Relaxed structures: NbPtS4

In NbPtS4, every S atom was replaced by Se or Te. Each began in the structure of NbPtS4, and the atoms and the lattice relaxed within its symmetry.

NbPtSe4 (P2/m), held on the lattice of NbPtS4, relaxed in PBE+D3(BJ):
{"group": "P2/m", "cell": {"a": 5.428, "b": 3.498, "c": 5.961, "beta": 90.84}, "sites": [["Nb", "1f", 0, 0.5, 0.5], ["Pt", "1a", 0, 0, 0], ["Se", "2m", 0.3004, 0, 0.6669], ["Se", "2n", 0.2786, 0.5, 0.1634]]}
